Computed properties of YGaSi2O7 (C2)

This crystal was built from Y2Si2O7 (C2/m) by replacing 50% of the Y by Ga in an ordered pattern.

The geometry is from r2SCAN (VASP, 520 eV cutoff) under symmetry constraints. Single-point runs followed with the hybrid HSE06 (VASP). Values from PBEsol (VASP) follow a separate relaxation.

Computing times, on virtual CPUs of a shared Intel Xeon server
Method | k-points | One run
r2SCAN (VASP) | 5×5×6 | 5 min on 1 CPU
PBEsol (VASP) | 5×5×6 | 2.1 min on 1 CPU
SCAN (VASP) | 5×5×6 | 6.6 min on 1 CPU
TASK (VASP) | 5×5×6 | 19 min on 1 CPU
Hartree-Fock (VASP) | 3×3×3 | 11 min on 6 CPUs
HSE06 (VASP) | 3×3×3 | 7 min on 6 CPUs
HSE06+BSE (VASP) | 5×5×6 | 22 min on 16 CPUs
One run is the wall time to compute the 11-atom cell from scratch, at fixed geometry with those k-points, plus any analysis of its bands, orbitals and charges, which differs between methods. The time of a method with +BSE in its name includes its semilocal bands and screening, but not the run whose gap it borrows.

The thermal expansion is from quasi-harmonic theory to first order, for the perfect crystal. Against 74 measured crystals, r2SCAN's mean coefficient was typically 10% off, and one time in ten 30% or more. PBEsol's was no worse, at 9% and 21%. The phonons were computed in supercells, with k-meshes of their own. The learned potential's expansion is only a rough guide: typically 10% off PBEsol's, and at times a third or more.

Property | r2SCAN | HSE06 | PBEsol
Band gap (eV) | 4.94 | 6.11 | 4.15
Formation energy (eV/atom) | −3.054 | n/a | −2.869
Volume per atom (Å³) | 11.37 | n/a | 11.37
Mean linear thermal expansion coefficient at 300 K (10⁻⁶/K) | 3.78 | n/a | 3.77

In r2SCAN the gap is direct; the valence edge is mainly O p. Hartree-Fock typically makes a semiconductor's gap 5.9 eV too wide. Hartree-Fock in the program VASP disagrees on the band gap, giving 15.06 eV. Excitons were added by the Bethe-Salpeter equation (HSE06+BSE, in VASP), on PBEsol bands moved rigidly to the gap of HSE06. The equation's k-mesh and limited bands can put its refractive index 5% off, or 10% near the absorption edge. HSE06's gap is often 1 to 3 eV too narrow in a wide-gap crystal, and about 1 eV in a thin film, which puts the excitons too low by as much, and an index up to 15% too high. In HSE06+BSE, the mean refractive index at 589 nm is 1.86.

At 0 K, r2SCAN finds no imaginary vibration at the zone centre. Its r2SCAN energy of mixing from Y2Si2O7 and Ga2Si2O7 in the C2/m structure is +9 meV/atom.

Monoclinic, C2 (No. 5), with a = 6.582 Å, b = 8.386 Å, c = 4.605 Å, β = 100.3°
O 2b (0, 0.934, 1/2), 4c (0.119, 0.507, 0.274), 4c (0.197, 0.163, 0.229), 4c (0.273, 0.850, 0.210)
Si 4c (0.279, 0.497, 0.583)
Ga 2a (0, 0.319, 0)
Y 2a (0, 0.713, 0)